Trigonal KPtO6I from first principles

The starting structure is a calculated one, made by putting other elements into a structure from the Materials Project or the Crystallography Open Database and relaxing it with the learned potential PET-OMat.

Structure relaxed by HSE06 in our DFT code. Relaxed separately: r2SCAN (our DFT code) and the machine-learned potential MACE-MPA-0.

Computing times, on virtual CPUs of a shared AMD EPYC server
Method | k-points | One run
HSE06 (our DFT code) | 6×6×5 | 1.8 min on 2 CPUs
HSE06 (VASP) | 3×3×3 | not given
r2SCAN (our DFT code) | 6×6×5 | 45 s on 1 CPU
MS-PBEl (VASP) | 6×6×5 | not given
r2SCAN+D3(BJ)-ATM (our DFT code) | 6×6×5 | 29 s on 1 CPU
sX-LDA (VASP) | 3×3×3 | not given
MACE-MPA-0 | n/a | under 1 s on 1 CPU
One run is the wall time to compute the 9-atom cell from scratch, at fixed geometry with those k-points, plus any analysis of its bands, orbitals and charges, which differs between methods. Semilocal runs correct the energies, forces and stresses of HSE06 (VASP) for a coarse k-mesh, and a single run's time leaves them out.

Spin-orbit coupling is left out of the properties listed below, though the crystal holds I and Pt. The formation energy's elemental references include the I2 molecule.

The crystal is trigonal (P312). Its primitive cell in extended XYZ format, in Å:
9
Lattice="5.1599 0 0 -2.5799 4.4686 0 0 0 6.073" pbc="T T T"
O 1.905 0.069 4.092
O 4.148 1.615 4.092
O 1.687 2.785 4.092
O 3.473 2.785 1.981
O 3.255 0.069 1.981
O 1.012 1.615 1.981
K 0 0 0
I 2.58 1.49 3.037
Pt 0 2.979 3.037

K has 6 O at 2.75 Å; Pt has 6 O at 2.00 Å; I has 6 O at 1.89 Å.

At 0 K, PBEsol in our DFT code finds no imaginary vibration at the zone centre.

Property | HSE06 | r2SCAN | MACE-MPA-0
Band gap (eV) | 4.00 | 2.60 | n/a
Formation energy (eV/atom) | −0.674 | −0.807 | −0.900
Volume per atom (Å³) | 15.56 | 15.56 | 16.21
Bulk modulus (GPa) | n/a | n/a | 47
Shear modulus (GPa) | n/a | n/a | 24
Debye temperature from elasticity (K) | n/a | n/a | 281

In HSE06 the gap is nearly direct; the valence edge is mainly O p and Pt d; the conduction edge is mainly Pt d and O p. In VASP, HSE06 gives a formation energy of −0.729 eV/atom.